Relaxed structures: InAl2C

In InAl2C, one In atom in 8 was replaced by Zn, Ga or Pb. All runs used one cell of 32 atoms, in which the atoms and the lattice relaxed.

InAl2C (P63/mmc), relaxed in r2SCAN+rVV10+SOC:
{"group": "P6_3/mmc", "cell": {"a": 3.124, "c": 13.874}, "sites": [["Al", "4f", "1/3", "2/3", 0.0741], ["C", "2a", 0, 0, 0], ["In", "2d", "1/3", "2/3", 0.75]]}

InAl2C (P63/mmc), relaxed in HSE06:
{"group": "P6_3/mmc", "cell": {"a": 3.13, "c": 13.942}, "sites": [["Al", "4f", "1/3", "2/3", 0.5736], ["C", "2a", 0, 0, 0], ["In", "2c", "1/3", "2/3", 0.25]]}

Zn substituting for In in InAl2C (P63/mmc), 1 in 8, relaxed in r2SCAN:
{"group": "P-6m2", "cell": {"a": 6.227, "c": 13.896}, "sites": [["Al", "2g", 0, 0, 0.3226], ["Al", "2i", "2/3", "1/3", 0.1753], ["Al", "6n", 0.0021, 0.5011, 0.3214], ["Al", "6n", 0.1645, 0.329, 0.1729], ["C", "2h", "1/3", "2/3", 0.2474], ["C", "6n", 0.3332, 0.1666, 0.2491], ["In", "1f", "2/3", "1/3", 0.5], ["In", "3j", 0.0001, 0.5001, 0], ["In", "3k", 0.1669, 0.3338, 0.5], ["Zn", "1a", 0, 0, 0]]}

Zn substituting for In in InAl2C (P63/mmc), 1 in 8, relaxed in PBEsol:
{"group": "P-6m2", "cell": {"a": 6.222, "c": 13.852}, "sites": [["Al", "2g", 0, 0, 0.3231], ["Al", "2i", "2/3", "1/3", 0.1748], ["Al", "6n", 0.0022, 0.5011, 0.3219], ["Al", "6n", 0.1645, 0.3291, 0.1723], ["C", "2h", "1/3", "2/3", 0.2471], ["C", "6n", 0.3332, 0.1666, 0.2491], ["In", "1f", "2/3", "1/3", 0.5], ["In", "3j", 0.0001, 0.5, 0], ["In", "3k", 0.1668, 0.3337, 0.5], ["Zn", "1a", 0, 0, 0]]}

Zn substituting for In in InAl2C (P63/mmc), 1 in 8, relaxed in r2SCAN+rVV10+SOC:
{"group": "P-6m2", "cell": {"a": 6.214, "c": 13.849}, "sites": [["Al", "2g", 0, 0, 0.3229], ["Al", "2i", "2/3", "1/3", 0.1751], ["Al", "6n", 0.0022, 0.5011, 0.3216], ["Al", "6n", 0.1645, 0.3289, 0.1726], ["C", "2h", "1/3", "2/3", 0.2472], ["C", "6n", 0.3332, 0.1666, 0.2491], ["In", "1f", "2/3", "1/3", 0.5], ["In", "3j", 0.0001, 0.5, 0], ["In", "3k", 0.1668, 0.3337, 0.5], ["Zn", "1a", 0, 0, 0]]}

Zn substituting for In in InAl2C (P63/mmc), 1 in 8, relaxed in HSE06:
{"group": "P-6m2", "cell": {"a": 6.227, "c": 13.933}, "sites": [["Al", "2g", 0, 0, 0.3226], ["Al", "2i", "2/3", "1/3", 0.1757], ["Al", "6n", 0.0018, 0.5009, 0.3216], ["Al", "6n", 0.1649, 0.3297, 0.1737], ["C", "2h", "1/3", "2/3", 0.2478], ["C", "6n", 0.3333, 0.1666, 0.2494], ["In", "1f", "2/3", "1/3", 0.5], ["In", "3j", 0.0002, 0.5001, 0], ["In", "3k", 0.1669, 0.3338, 0.5], ["Zn", "1a", 0, 0, 0]]}

Ga substituting for In in InAl2C (P63/mmc), 1 in 8, relaxed in r2SCAN:
{"group": "P-6m2", "cell": {"a": 6.242, "c": 13.845}, "sites": [["Al", "2g", 0, 0, 0.3227], ["Al", "2i", "2/3", "1/3", 0.175], ["Al", "6n", 0.0013, 0.5007, 0.3223], ["Al", "6n", 0.1658, 0.3317, 0.1734], ["C", "2h", "1/3", "2/3", 0.2481], ["C", "6n", 0.3329, 0.1664, 0.2485], ["Ga", "1a", 0, 0, 0], ["In", "1f", "2/3", "1/3", 0.5], ["In", "3j", 0.5004, 0.0008, 0], ["In", "3k", 0.1667, 0.3333, 0.5]]}

Ga substituting for In in InAl2C (P63/mmc), 1 in 8, relaxed in PBEsol:
{"group": "P-6m2", "cell": {"a": 6.237, "c": 13.806}, "sites": [["Al", "2g", 0, 0, 0.3233], ["Al", "2i", "2/3", "1/3", 0.1746], ["Al", "6n", 0.0013, 0.5007, 0.3228], ["Al", "6n", 0.1658, 0.3315, 0.173], ["C", "2h", "1/3", "2/3", 0.248], ["C", "6n", 0.3329, 0.1665, 0.2486], ["Ga", "1a", 0, 0, 0], ["In", "1f", "2/3", "1/3", 0.5], ["In", "3j", 0.5004, 0.0008, 0], ["In", "3k", 0.1667, 0.3333, 0.5]]}

Ga substituting for In in InAl2C (P63/mmc), 1 in 8, relaxed in r2SCAN+rVV10+SOC:
{"group": "P-6m2", "cell": {"a": 6.228, "c": 13.801}, "sites": [["Al", "2g", 0, 0, 0.323], ["Al", "2i", "2/3", "1/3", 0.1748], ["Al", "6n", 0.0013, 0.5007, 0.3225], ["Al", "6n", 0.1658, 0.3316, 0.1731], ["C", "2h", "1/3", "2/3", 0.248], ["C", "6n", 0.3329, 0.1664, 0.2485], ["Ga", "1a", 0, 0, 0], ["In", "1f", "2/3", "1/3", 0.5], ["In", "3j", 0.5004, 0.0008, 0], ["In", "3k", 0.1667, 0.3333, 0.5]]}

Ga substituting for In in InAl2C (P63/mmc), 1 in 8, relaxed in HSE06:
{"group": "P-6m2", "cell": {"a": 6.24, "c": 13.872}, "sites": [["Al", "2g", 0, 0, 0.3226], ["Al", "2i", "2/3", "1/3", 0.1753], ["Al", "6n", 0.0012, 0.5006, 0.3222], ["Al", "6n", 0.1659, 0.3318, 0.1738], ["C", "2h", "1/3", "2/3", 0.2482], ["C", "6n", 0.3329, 0.1665, 0.2486], ["Ga", "1a", 0, 0, 0], ["In", "1f", "2/3", "1/3", 0.5], ["In", "3j", 0.5003, 0.0007, 0], ["In", "3k", 0.1667, 0.3333, 0.5]]}

Pb substituting for In in InAl2C (P63/mmc), 1 in 8, relaxed in r2SCAN:
{"group": "P-6m2", "cell": {"a": 6.283, "c": 13.902}, "sites": [["Al", "2g", 0, 0, 0.3235], ["Al", "2i", "2/3", "1/3", 0.1756], ["Al", "6n", 0.1693, 0.3387, 0.1774], ["Al", "6n", 0.5009, 0.0018, 0.325], ["C", "2h", "1/3", "2/3", 0.252], ["C", "6n", 0.333, 0.1665, 0.2495], ["In", "1f", "2/3", "1/3", 0.5], ["In", "3j", 0.5006, 0.0011, 0], ["In", "3k", 0.1664, 0.3327, 0.5], ["Pb", "1a", 0, 0, 0]]}

Pb substituting for In in InAl2C (P63/mmc), 1 in 8, relaxed in PBEsol:
{"group": "P-6m2", "cell": {"a": 6.279, "c": 13.852}, "sites": [["Al", "2g", 0, 0, 0.3241], ["Al", "2i", "2/3", "1/3", 0.1751], ["Al", "6n", 0.169, 0.338, 0.1769], ["Al", "6n", 0.5009, 0.0017, 0.3254], ["C", "2h", "1/3", "2/3", 0.252], ["C", "6n", 0.3331, 0.1665, 0.2496], ["In", "1f", "2/3", "1/3", 0.5], ["In", "3j", 0.5003, 0.0007, 0], ["In", "3k", 0.1664, 0.3328, 0.5], ["Pb", "1a", 0, 0, 0]]}

Pb substituting for In in InAl2C (P63/mmc), 1 in 8, relaxed in r2SCAN+rVV10+SOC:
{"group": "P-6m2", "cell": {"a": 6.27, "c": 13.848}, "sites": [["Al", "2g", 0, 0, 0.3238], ["Al", "2i", "2/3", "1/3", 0.1753], ["Al", "6n", 0.1694, 0.3389, 0.1772], ["Al", "6n", 0.501, 0.0019, 0.3253], ["C", "2h", "1/3", "2/3", 0.2521], ["C", "6n", 0.3329, 0.1665, 0.2493], ["In", "1f", "2/3", "1/3", 0.5], ["In", "3j", 0.5003, 0.0007, 0], ["In", "3k", 0.1664, 0.3328, 0.5], ["Pb", "1a", 0, 0, 0]]}

Pb substituting for In in InAl2C (P63/mmc), 1 in 8, relaxed in HSE06:
{"group": "P-6m2", "cell": {"a": 6.279, "c": 13.922}, "sites": [["Al", "2g", 0, 0, 0.3233], ["Al", "2i", "2/3", "1/3", 0.1758], ["Al", "6n", 0.1692, 0.3383, 0.1774], ["Al", "6n", 0.5008, 0.0016, 0.3247], ["C", "2h", "1/3", "2/3", 0.2519], ["C", "6n", 0.333, 0.1665, 0.2494], ["In", "1f", "2/3", "1/3", 0.5], ["In", "3j", 0.5008, 0.0015, 0], ["In", "3k", 0.1664, 0.3327, 0.5], ["Pb", "1a", 0, 0, 0]]}
